Relaxed structures: LiCl

In LiCl, every Li atom was replaced by Na or K. Each began in the structure of LiCl, and the atoms and the lattice relaxed within its symmetry.

KCl (Fm-3m), relaxed in SCAN (GPAW):
{"group": "Fm-3m", "cell": {"a": 6.238}, "sites": [["Cl", "4b", 0, 0, 0.5], ["K", "4a", 0, 0, 0]]}
